Relaxed structures: ZnSnO3

In ZnSnO3, a fraction x of the Sn atoms was replaced by Si. Every composition used one cell of 10 atoms with 2 of these sites, and the atoms and the lattice relaxed.

ZnSiO3 (C2/m), relaxed in PBE:
{"group": "C2/m", "cell": {"a": 11.038, "b": 2.805, "c": 7.627, "beta": 115.5}, "sites": [["O", "4i", 0.0653, 0.5, 0.754], ["O", "4i", 0.1976, 0, 0.0745], ["O", "4i", 0.2017, 0, 0.6117], ["Si", "4i", 0.1827, 0, 0.8281], ["Zn", "4i", 0.1211, 0.5, 0.4051]]}
